Tetragonal LaIrSi from first principles

The starting structure is a calculated one from the Alexandria database (agm002187656).

How was it computed?
We optimised the atoms and lattice with plane-wave r2SCAN in VASP, keeping the symmetry. We then ran the hybrid HSE06 (VASP) on the result. For comparison we relaxed it with PBEsol (VASP) and the machine-learned potential PET-OMat-S.

Computing times, on virtual CPUs of a shared Intel Xeon server
Method | k-points | One run
r2SCAN (VASP) | 10×10×5 | 3.6 min on 2 CPUs
PBEsol (VASP) | 10×10×5 | 2.1 min on 1 CPU
SCAN (VASP) | 10×10×5 | 15 min on 1 CPU
HSE06 (VASP) | 5×5×3 | 8.7 min on 6 CPUs
MN12-SX (VASP) | 5×5×3 | 28 min on 6 CPUs
PET-OMat-S | n/a | under 1 s on 1 CPU
One run is the wall time to compute the 6-atom cell from scratch, at fixed geometry with those k-points, plus any analysis of its bands, orbitals and charges, which differs between methods.

Spin-orbit coupling is left out of the properties listed below, though the crystal holds Ir.

What does the calculation predict?
Property | r2SCAN | HSE06 | PBEsol | PET-OMat-S
Band gap (eV) | 0.16 | 0.44 | 0.00 | n/a
Formation energy (eV/atom) | −1.034 | n/a | −0.965 | −0.941
Volume per atom (Å³) | 22.05 | n/a | 20.62 | 21.65
Bulk modulus (GPa) | n/a | n/a | 77 | 77
Shear modulus (GPa) | n/a | n/a | 49 | 55
Debye temperature from elasticity (K) | n/a | n/a | 273 | 289
Highest TO phonon at Γ (cm⁻¹) | n/a | n/a | 368 | 372

r2SCAN in the program GPAW has no result, as it didn't converge within the allowed steps.

What has been measured?
A sample of this composition has been made, with a cell that fits P213 (Kneidinger et al., 2019).

What is known of its stability?
At 0 K, PBEsol finds no imaginary vibration at the zone centre.

Where are the atoms?
The crystal is tetragonal (P4/nmm). Its primitive cell in fractional coordinates:
a, b, c = 4.097, 4.097, 7.884 Å; α, β, γ = 90°, 90°, 90°
Si 0.5 0 0.8321
Si 0 0.5 0.1679
La 0.5 0 0.3109
La 0 0.5 0.6891
Ir 0 0 0
Ir 0.5 0.5 0